Relaxed structures: La2Ni2Zn

One point defect at a time was put into La2Ni2Zn: Zn vacancy; La vacancy. The perfect cell has 30 atoms. Its lattice was held, and the atoms relaxed.

A neutral Zn vacancy in La2Ni2Zn (Immm), 30-atom cell, relaxed in r2SCAN:
{"group": "C2/m", "cell": {"a": 9.51, "b": 16.44, "c": 8.804, "beta": 117.57}, "sites": [["La", "4i", 0.2051, 0.5, 0.6086], ["La", "4i", 0.2083, 0.5, 0.1005], ["La", "8j", 0.1939, 0.1627, 0.5927], ["La", "8j", 0.2047, 0.1714, 0.1059], ["Ni", "8j", 0.0007, 0.1053, 0.225], ["Ni", "8j", 0.0043, 0.4216, 0.2527], ["Ni", "8j", 0.0088, 0.2583, 0.2552], ["Zn", "2a", 0, 0, 0], ["Zn", "4g", 0, 0.3376, 0], ["Zn", "4h", 0, 0.335, 0.5]]}

A neutral Zn vacancy in La2Ni2Zn (Immm), 30-atom cell, relaxed in PBEsol:
{"group": "C2/m", "cell": {"a": 9.42, "b": 16.206, "c": 8.648, "beta": 117.32}, "sites": [["La", "4i", 0.2001, 0.5, 0.1049], ["La", "4i", 0.2028, 0.5, 0.598], ["La", "8j", 0.1931, 0.1615, 0.093], ["La", "8j", 0.2022, 0.1701, 0.6042], ["Ni", "8j", 0.001, 0.096, 0.732], ["Ni", "8j", 0.002, 0.4199, 0.7515], ["Ni", "8j", 0.0067, 0.2533, 0.7541], ["Zn", "2c", 0, 0, 0.5], ["Zn", "4g", 0, 0.3331, 0], ["Zn", "4h", 0, 0.3357, 0.5]]}

A neutral La vacancy in La2Ni2Zn (Immm), 30-atom cell, relaxed in r2SCAN:
29
Lattice="8.8038 0 0 2.201 8.2201 4.2152 2.201 -8.2201 4.2152" pbc="T T T"
La 1.989 -2.408 1.678
La 1.989 2.408 1.678
La 6.837 -2.379 1.754
La 6.837 2.379 1.754
La 4.379 0 2.671
Ni 2.216 -6.99 4.056
Ni 2.216 6.99 4.056
Ni 6.592 -6.885 4.226
Ni 6.592 6.885 4.226
Ni 6.603 -4.22 4.28
Ni 11.004 -4.247 4.28
Zn 4.424 -2.855 4.304
Zn 8.789 -2.911 4.335
Ni 11.036 -1.719 4.281
Ni 6.56 -1.555 4.294
Ni 6.56 1.555 4.294
Ni 11.036 1.719 4.281
Zn 4.424 2.855 4.304
Zn 8.789 2.911 4.335
Ni 6.603 4.22 4.28
Ni 11.004 4.247 4.28
La 8.83 0 5.367
La 4.388 0 5.833
La 6.637 -2.867 6.744
La 6.637 2.867 6.744
La 10.952 -2.762 6.804
La 10.952 2.762 6.804
Zn 6.688 0 8.156
Zn 10.925 0 8.23

A neutral La vacancy in La2Ni2Zn (Immm), 30-atom cell, relaxed in PBEsol:
29
Lattice="8.648 0 0 2.162 8.1029 4.1847 2.162 -8.1029 4.1847" pbc="T T T"
La 1.972 -2.411 1.695
La 6.689 -2.411 1.725
La 1.972 2.411 1.695
La 6.689 2.411 1.725
La 4.323 0 2.587
Ni 2.174 -6.85 4.038
Ni 2.174 6.85 4.038
Ni 6.477 -6.708 4.2
Ni 6.486 -4.133 4.234
Ni 10.809 -4.121 4.218
Zn 4.328 -2.767 4.234
Ni 10.841 -1.434 4.249
Ni 10.841 1.434 4.249
Zn 4.328 2.767 4.234
Ni 6.486 4.133 4.234
Ni 10.809 4.121 4.218
Ni 6.477 6.708 4.2
Zn 8.645 -2.794 4.285
Ni 6.452 -1.405 4.253
Ni 6.452 1.405 4.253
Zn 8.645 2.794 4.285
La 8.646 0 5.565
La 4.323 0 5.798
La 6.496 -2.819 6.688
La 10.786 -2.731 6.73
La 10.786 2.731 6.73
La 6.496 2.819 6.688
Zn 6.559 0 8.14
Zn 10.742 0 8.19
